Relaxed structures: MgLa2TaO6

Biaxial strain was applied to MgLa2TaO6 in the (11-20) plane. Positive strain is tensile. The atoms and the rest of the lattice relaxed, so that the only stress is the imposed one.

MgLa2TaO6 (R-3), -1% biaxial strain in the (11-20) plane, relaxed in r2SCAN (VASP):
{"group": "P-1", "cell": {"a": 5.473, "b": 5.496, "c": 5.503, "alpha": 63.7, "beta": 62.91, "gamma": 62.95}, "sites": [["La", "2i", 0.2539, 0.2538, 0.25], ["Mg", "1a", 0, 0, 0], ["O", "2i", 0.1727, 0.752, 0.3312], ["O", "2i", 0.2466, 0.669, 0.8281], ["O", "2i", 0.3312, 0.174, 0.7528], ["Ta", "1h", 0.5, 0.5, 0.5]]}

MgLa2TaO6 (R-3), -1% biaxial strain in the (11-20) plane, relaxed in PBEsol (VASP):
{"group": "P-1", "cell": {"a": 5.443, "b": 5.466, "c": 5.475, "alpha": 63.84, "beta": 63.04, "gamma": 63.08}, "sites": [["La", "2i", 0.2541, 0.2544, 0.2498], ["Mg", "1a", 0, 0, 0], ["O", "2i", 0.1705, 0.7506, 0.3335], ["O", "2i", 0.2472, 0.6669, 0.8302], ["O", "2i", 0.3337, 0.1719, 0.7527], ["Ta", "1h", 0.5, 0.5, 0.5]]}

MgLa2TaO6 (R-3), -2% biaxial strain in the (11-20) plane, relaxed in r2SCAN (VASP):
{"group": "P-1", "cell": {"a": 5.418, "b": 5.465, "c": 5.478, "alpha": 64.61, "beta": 63.04, "gamma": 63.12}, "sites": [["La", "2i", 0.2548, 0.2542, 0.2476], ["Mg", "1a", 0, 0, 0], ["O", "2i", 0.1725, 0.753, 0.3306], ["O", "2i", 0.2451, 0.6689, 0.83], ["O", "2i", 0.3306, 0.1747, 0.752], ["Ta", "1h", 0.5, 0.5, 0.5]]}

MgLa2TaO6 (R-3), -2% biaxial strain in the (11-20) plane, relaxed in PBEsol (VASP):
{"group": "P-1", "cell": {"a": 5.388, "b": 5.437, "c": 5.449, "alpha": 64.77, "beta": 63.16, "gamma": 63.24}, "sites": [["La", "2i", 0.2549, 0.2544, 0.2477], ["Mg", "1a", 0, 0, 0], ["O", "2i", 0.1705, 0.7528, 0.3327], ["O", "2i", 0.2458, 0.6661, 0.8326], ["O", "2i", 0.3329, 0.173, 0.7509], ["Ta", "1h", 0.5, 0.5, 0.5]]}

MgLa2TaO6 (R-3), -3% biaxial strain in the (11-20) plane, relaxed in r2SCAN (VASP):
{"group": "P-1", "cell": {"a": 5.362, "b": 5.435, "c": 5.451, "alpha": 65.52, "beta": 63.16, "gamma": 63.29}, "sites": [["La", "2i", 0.2557, 0.254, 0.2459], ["Mg", "1a", 0, 0, 0], ["O", "2i", 0.1727, 0.7557, 0.3297], ["O", "2i", 0.2438, 0.668, 0.8325], ["O", "2i", 0.3296, 0.1758, 0.7495], ["Ta", "1h", 0.5, 0.5, 0.5]]}

MgLa2TaO6 (R-3), -3% biaxial strain in the (11-20) plane, relaxed in PBEsol (VASP):
{"group": "P-1", "cell": {"a": 5.333, "b": 5.409, "c": 5.42, "alpha": 65.68, "beta": 63.3, "gamma": 63.4}, "sites": [["La", "2i", 0.2557, 0.2536, 0.2464], ["Mg", "1a", 0, 0, 0], ["O", "2i", 0.1711, 0.7572, 0.3314], ["O", "2i", 0.2446, 0.6644, 0.8358], ["O", "2i", 0.3313, 0.1743, 0.7471], ["Ta", "1h", 0.5, 0.5, 0.5]]}

MgLa2TaO6 (R-3), -3% biaxial strain in the (11-20) plane, other dimensions held, relaxed in r2SCAN (VASP):
{"group": "P-1", "cell": {"a": 5.362, "b": 5.408, "c": 5.408, "alpha": 64.35, "beta": 63.04, "gamma": 63.04}, "sites": [["La", "2i", 0.2544, 0.2522, 0.2492], ["Mg", "1a", 0, 0, 0], ["O", "2i", 0.1744, 0.7608, 0.3262], ["O", "2i", 0.2441, 0.6696, 0.8313], ["O", "2i", 0.3255, 0.1764, 0.75], ["Ta", "1h", 0.5, 0.5, 0.5]]}

MgLa2TaO6 (R-3), -3% biaxial strain in the (11-20) plane, other dimensions held, relaxed in PBEsol (VASP):
{"group": "P-1", "cell": {"a": 5.333, "b": 5.378, "c": 5.378, "alpha": 64.47, "beta": 63.16, "gamma": 63.16}, "sites": [["La", "2i", 0.2545, 0.2519, 0.2494], ["Mg", "1a", 0, 0, 0], ["O", "2i", 0.1726, 0.7618, 0.3281], ["O", "2i", 0.2449, 0.6667, 0.834], ["O", "2i", 0.3271, 0.1749, 0.7485], ["Ta", "1h", 0.5, 0.5, 0.5]]}
